Relaxed structures: BiCrO3

In BiCrO3, one Bi atom in 8 was replaced by Si, Sn or Sb. All runs used one cell of 40 atoms, in which the atoms and the lattice relaxed.

BiCrO3 (Pnma), spin-polarized, not the ground state, relaxed in HSE06:
{"group": "Pnma", "cell": {"a": 5.574, "b": 7.712, "c": 5.383}, "sites": [["Bi", "4c", 0.0497, 0.25, 0.4922], ["Cr", "4a", 0, 0, 0], ["O", "4c", 0.0248, 0.75, 0.0897], ["O", "8d", 0.2019, 0.5427, 0.6982]]}

BiCrO3 (Pnma), spin-polarized, not the ground state, relaxed in PBEsol:
{"group": "Pnma", "cell": {"a": 5.549, "b": 7.693, "c": 5.379}, "sites": [["Bi", "4c", 0.051, 0.25, 0.4906], ["Cr", "4a", 0, 0, 0], ["O", "4c", 0.0232, 0.75, 0.0869], ["O", "8d", 0.2037, 0.5421, 0.7004]]}

BiCrO3 (Pnma), spin-polarized, not the ground state, relaxed in r2SCAN:
{"group": "Pnma", "cell": {"a": 5.579, "b": 7.738, "c": 5.404}, "sites": [["Bi", "4c", 0.0488, 0.25, 0.4919], ["Cr", "4a", 0, 0, 0], ["O", "4c", 0.0242, 0.75, 0.0888], ["O", "8d", 0.2024, 0.5427, 0.699]]}

Si substituting for Bi in BiCrO3 (Pnma), 1 in 8, spin-polarized, not the ground state, relaxed in HSE06:
40
Lattice="-5.4977 0 -5.4451 5.4319 0 -5.3789 -0.0329 -7.7085 -5.412" pbc="T T T"
O -0.8 -7.114 -14.251
Cr -2.738 -7.646 -13.481
Si -0.072 -5.781 -13.502
O -0.276 -5.781 -11.834
Cr -0.117 -7.694 -10.901
Bi 2.752 -5.781 -10.869
Cr -0.117 -3.869 -10.901
Cr -5.472 -7.648 -10.779
Bi -2.846 -5.781 -10.716
O -0.013 -1.95 -10.335
O 1.475 -7.244 -9.645
O 1.475 -4.318 -9.645
O -1.22 -7.273 -9.272
O -1.22 -4.289 -9.272
O 4.697 -4.449 -8.806
O -2.572 -1.879 -8.566
O 2.893 -1.975 -8.533
O -3.823 -5.781 -8.302
Bi 0.187 -5.781 -8.184
Cr -2.886 -3.837 -8.176
Cr 2.578 -0.017 -8.143
Cr 2.759 -3.916 -8.036
Bi -0.27 -2.02 -8.039
O 2.526 -5.781 -7.568
O 1.142 -3.493 -6.966
O -4.348 -3.347 -6.997
O 1.117 -0.508 -6.964
O -1.596 -3.812 -6.551
O 3.816 -3.413 -6.49
O -1.649 -0.441 -6.523
O 3.869 -0.042 -6.518
O 0.389 -5.781 -5.669
Bi -3.03 -1.92 -5.476
Bi 2.434 -1.934 -5.443
Cr 0.025 -3.915 -5.334
O 0.02 -1.904 -4.923
O -3.731 -0.039 -4.481
O 1.733 -3.816 -4.448
Bi -0.238 -1.834 -2.627
O 1.175 -0.361 -1.554

Si substituting for Bi in BiCrO3 (Pnma), 1 in 8, spin-polarized, not the ground state, relaxed in PBEsol:
40
Lattice="-5.4809 0 -5.4326 5.4009 0 -5.3519 -0.04 -7.679 -5.3923" pbc="T T T"
O -0.826 -7.1 -14.206
Cr 2.493 -7.669 -13.494
Si -0.103 -5.759 -13.454
Cr -2.737 -7.619 -13.441
O -0.294 -5.759 -11.773
Cr -0.132 -7.656 -10.861
Bi 2.778 -5.759 -10.862
Cr -0.132 -3.862 -10.861
Cr -5.47 -7.611 -10.732
Bi -2.779 -5.759 -10.672
O -0.026 -1.948 -10.303
O 1.486 -7.235 -9.636
O 1.486 -4.283 -9.636
O -1.236 -7.251 -9.237
O -1.236 -4.267 -9.237
O 4.654 -4.418 -8.773
O 2.849 -1.957 -8.485
O -2.592 -1.882 -8.526
O -3.82 -5.759 -8.282
Bi 0.197 -5.759 -8.125
Cr -2.908 -3.849 -8.142
Cr 2.744 -3.899 -8.008
Bi -0.297 -2.037 -8.004
O 2.53 -5.759 -7.561
O 1.114 -3.516 -6.956
O -4.341 -3.349 -6.967
O 1.1 -0.49 -6.927
O -1.591 -3.748 -6.529
O 3.793 -3.411 -6.462
O -1.648 -0.428 -6.502
O 3.85 -0.091 -6.489
O 0.357 -5.759 -5.668
Bi -3.021 -1.955 -5.444
Bi 2.42 -1.885 -5.404
Cr 0.011 -3.907 -5.299
O 0.014 -1.891 -4.911
O -3.731 -0.021 -4.461
O 1.709 -3.818 -4.421
Bi -0.257 -1.803 -2.612
O 1.154 -0.324 -1.564

Si substituting for Bi in BiCrO3 (Pnma), 1 in 8, spin-polarized, not the ground state, relaxed in r2SCAN:
40
Lattice="-5.51 0 -5.4613 5.4384 0 -5.3891 -0.0358 -7.7261 -5.4252" pbc="T T T"
O -0.807 -7.13 -14.283
Cr -2.747 -7.663 -13.518
Si -0.082 -5.795 -13.535
O -0.287 -5.795 -11.864
Cr -0.124 -7.708 -10.927
Bi 2.759 -5.795 -10.902
Cr -0.124 -3.881 -10.927
Cr -5.49 -7.663 -10.803
Bi -2.837 -5.795 -10.741
O -0.02 -1.957 -10.361
O 1.481 -7.267 -9.675
O 1.481 -4.322 -9.675
O -1.233 -7.288 -9.297
O -1.233 -4.301 -9.297
O 4.703 -4.459 -8.821
O 2.888 -1.977 -8.55
O -2.586 -1.886 -8.586
O -3.842 -5.795 -8.327
Bi 0.186 -5.795 -8.19
Cr -2.903 -3.853 -8.197
Cr 2.571 -0.01 -8.161
Cr 2.763 -3.926 -8.057
Bi -0.275 -2.031 -8.058
O 2.53 -5.795 -7.591
O 1.135 -3.512 -6.989
O -4.359 -3.355 -7.013
O 1.115 -0.508 -6.977
O -1.602 -3.809 -6.568
O 3.819 -3.422 -6.504
O -1.655 -0.441 -6.54
O 3.873 -0.054 -6.532
O 0.383 -5.795 -5.689
Bi -3.031 -1.939 -5.484
Bi 2.443 -1.924 -5.448
Cr 0.02 -3.926 -5.341
O 0.015 -1.906 -4.936
O 1.732 -3.828 -4.458
O -3.742 -0.035 -4.494
Bi -0.239 -1.832 -2.633
O 1.171 -0.351 -1.564

Sn substituting for Bi in BiCrO3 (Pnma), 1 in 8, spin-polarized, not the ground state, relaxed in HSE06:
40
Lattice="-5.5528 0 -5.3703 5.5615 0 -5.379 0.0043 -7.7033 -5.3746" pbc="T T T"
O -1.052 -7.324 -14.447
Cr -2.752 -7.687 -13.427
Sn 0.206 -5.777 -13.422
O -0.141 -5.777 -11.327
Cr 0.009 -7.7 -10.764
Bi 3.063 -5.777 -10.752
Cr 0.009 -3.855 -10.764
Cr -5.536 -7.688 -10.734
Bi -2.524 -5.777 -10.653
O 0.137 -1.929 -10.262
O -3.851 -7.448 -9.723
O 1.657 -7.335 -9.677
O 1.657 -4.22 -9.677
O -3.851 -4.107 -9.723
O -1.133 -7.34 -9.15
O -1.133 -4.215 -9.15
O 4.501 -4.231 -9.076
O -2.625 -1.915 -8.539
O 2.932 -1.936 -8.543
Bi 0.308 -5.777 -8.113
Cr -2.789 -3.851 -8.062
Cr 2.8 -3.868 -8.057
Cr 2.768 -0.001 -8.066
Bi -0.26 -1.922 -8.007
O -3.041 -5.777 -7.618
O 2.654 -5.777 -7.562
O -4.443 -3.513 -7.002
O 1.136 -3.519 -6.996
O 1.114 -0.339 -7.006
O 3.916 -3.493 -6.452
O -1.66 -3.58 -6.425
O -1.641 -0.359 -6.448
O 3.897 -0.272 -6.429
O -0.086 -5.777 -5.846
Cr 0.017 -3.867 -5.363
Bi 2.502 -1.956 -5.411
Bi -3.055 -1.895 -5.406
O 0.133 -1.923 -4.888
Bi -0.265 -1.93 -2.633
O 1.132 -0.333 -1.622

Sn substituting for Bi in BiCrO3 (Pnma), 1 in 8, spin-polarized, not the ground state, relaxed in PBEsol:
40
Lattice="-5.5203 0 -5.3924 5.5138 0 -5.3855 -0.0033 -7.6789 -5.389" pbc="T T T"
O -1.178 -7.313 -14.608
Cr -2.759 -7.675 -13.477
Cr 2.736 -7.668 -13.471
Sn 0.213 -5.759 -13.494
O -0.167 -5.759 -11.212
Cr 0.005 -7.667 -10.787
Cr 0.005 -3.851 -10.787
Cr -0.002 0 -10.764
Bi -2.519 -5.759 -10.732
Bi 3.038 -5.759 -10.721
O 0.119 -1.927 -10.315
O -3.885 -7.4 -9.703
O 1.614 -7.338 -9.674
O 1.614 -4.18 -9.674
O -3.885 -4.118 -9.703
O -1.126 -7.392 -9.165
O 4.342 -4.205 -9.216
O -1.126 -4.126 -9.165
O -2.632 -1.916 -8.538
O 2.885 -1.924 -8.535
Bi 0.246 -5.759 -8.146
Cr -2.778 -3.85 -8.086
Cr 2.761 -3.844 -8.084
Bi -0.28 -1.944 -8.026
O -2.877 -5.759 -7.656
O 2.608 -5.759 -7.604
O -4.368 -3.507 -6.966
O 1.138 -3.497 -6.984
O 1.149 -0.332 -6.963
O -1.603 -3.499 -6.51
O 3.889 -3.525 -6.481
O -1.628 -0.314 -6.484
O 3.914 -0.341 -6.506
O -0.106 -5.759 -5.857
Cr 0.001 -3.839 -5.375
Bi -3.034 -1.908 -5.439
Bi 2.483 -1.932 -5.436
O 0.123 -1.913 -4.926
Bi -0.277 -1.895 -2.637
O 1.141 -0.343 -1.595

Sn substituting for Bi in BiCrO3 (Pnma), 1 in 8, spin-polarized, not the ground state, relaxed in r2SCAN:
40
Lattice="-5.5602 0 -5.3941 5.5634 0 -5.3973 0.0016 -7.7253 -5.3957" pbc="T T T"
O -1.083 -7.353 -14.529
Cr -2.761 -7.711 -13.483
Cr 2.769 -7.721 -13.491
Sn 0.215 -5.794 -13.474
O -0.146 -5.794 -11.341
Cr -5.547 -7.714 -10.777
Cr 0.006 -7.718 -10.807
Bi 3.063 -5.794 -10.775
Cr 0.006 -3.87 -10.807
Bi -2.537 -5.794 -10.707
O 0.129 -1.937 -10.309
O -3.873 -7.456 -9.748
O 1.653 -7.362 -9.711
O 1.653 -4.226 -9.711
O -3.873 -4.132 -9.748
O -1.137 -7.372 -9.184
O -1.137 -4.216 -9.184
O 4.477 -4.235 -9.135
O -2.636 -1.925 -8.567
O 2.926 -1.938 -8.569
Bi 0.289 -5.794 -8.147
Cr -2.794 -3.866 -8.094
Cr 2.799 -3.877 -8.089
Bi -0.262 -1.932 -8.042
O -3.019 -5.794 -7.65
O 2.655 -5.794 -7.597
O -4.449 -3.54 -7.029
O 1.137 -3.526 -7.018
O 1.113 -0.323 -7.031
O -1.657 -3.574 -6.462
O 3.917 -3.51 -6.476
O -1.645 -0.353 -6.475
O 3.905 -0.288 -6.464
O -0.089 -5.794 -5.868
Cr 0.013 -3.874 -5.383
Bi 2.512 -1.954 -5.432
Bi -3.05 -1.909 -5.43
O 0.127 -1.925 -4.914
Bi -0.264 -1.931 -2.647
O 1.136 -0.337 -1.623

Sb substituting for Bi in BiCrO3 (Pnma), 1 in 8, spin-polarized, not the ground state, relaxed in HSE06 (doubtful: the cells may differ in a second way, such as a distortion that only some of them made, so their differences needn't come from the stated change):
40
Lattice="-5.5645 0.0005 -5.4191 5.5742 0.0049 -5.4293 0.002 -7.8596 -5.42" pbc="T T T"
O -1.141 -7.826 -14.672
Sb 0.385 -5.421 -13.657
Cr 2.755 -7.837 -13.564
O -0.184 -5.903 -11.13
Bi -2.4 -5.768 -11.005
Cr -0.004 -7.845 -10.858
Bi 3.104 -5.701 -10.937
Cr 0.008 -3.929 -10.833
O 0.159 -1.982 -10.476
O -3.884 -7.776 -9.786
O 1.684 -7.766 -9.783
O 1.614 -4.291 -9.697
O -4.044 -4.345 -9.606
O -1.102 -7.753 -9.197
O -1.111 -4.164 -9.19
O 4.473 -4.226 -9.21
O -2.628 -1.988 -8.455
O 2.96 -1.977 -8.531
Bi -0.326 -1.746 -8.261
Bi 0.317 -5.614 -8.158
Cr 2.77 -7.854 -8.142
Cr -2.736 -3.918 -8.119
Cr 2.814 -3.914 -8.135
O 2.662 -5.908 -7.761
O -2.91 -5.902 -7.724
O -4.504 -3.888 -7.085
O 1.103 -3.831 -7.075
O 1.237 -0.413 -6.948
O 3.949 -0.315 -6.569
O 3.872 -3.838 -6.466
O -1.657 -0.231 -6.51
O -1.708 -3.825 -6.444
O -0.189 -5.903 -5.818
Cr -0.018 -7.839 -5.431
Cr 0.006 -3.915 -5.438
Bi -3.088 -1.682 -5.42
Bi 2.479 -1.667 -5.45
O 0.126 -1.981 -5.037
Bi -0.324 -1.699 -2.793
O 1.188 -0.336 -1.563

Sb substituting for Bi in BiCrO3 (Pnma), 1 in 8, spin-polarized, not the ground state, relaxed in PBEsol:
40
Lattice="-5.5505 -0.0181 -5.3647 5.5565 -0.0118 -5.371 -0.0014 -7.7183 -5.3893" pbc="T T T"
O -1.147 -7.488 -14.537
Sb 0.35 -5.558 -13.421
O -0.138 -5.797 -11.263
Cr 0.007 -7.718 -10.781
Cr 5.55 -7.718 -10.747
Bi -2.502 -5.788 -10.719
Bi 3.094 -5.788 -10.671
Cr -0.014 -3.88 -10.745
O 0.134 -1.963 -10.308
O -3.833 -7.535 -9.76
O 1.647 -7.397 -9.7
O 1.639 -4.217 -9.674
O -3.949 -4.27 -9.617
O -1.151 -4.217 -9.151
O -1.108 -7.432 -9.139
O 4.449 -4.206 -9.108
O -2.69 -1.958 -8.486
O 2.94 -1.943 -8.535
Cr -2.803 -7.71 -8.084
Cr 2.777 -7.721 -8.092
Bi 0.297 -5.778 -8.111
Cr -2.75 -3.872 -8.053
Cr 2.777 -3.867 -8.059
Bi -0.302 -1.875 -8.019
O -2.956 -5.805 -7.592
O 2.632 -5.792 -7.615
O -4.521 -3.723 -7.076
O 1.127 -3.538 -6.993
O 1.188 -0.434 -6.937
O -1.627 -0.357 -6.46
O 3.915 -0.331 -6.47
O -1.649 -3.576 -6.44
O 3.864 -3.576 -6.428
O -0.106 -5.787 -5.846
Cr 0.007 -3.86 -5.388
Bi -3.063 -1.862 -5.398
Bi 2.501 -1.887 -5.44
O 0.127 -1.93 -4.905
Bi -0.297 -1.843 -2.667
O 1.13 -0.304 -1.618
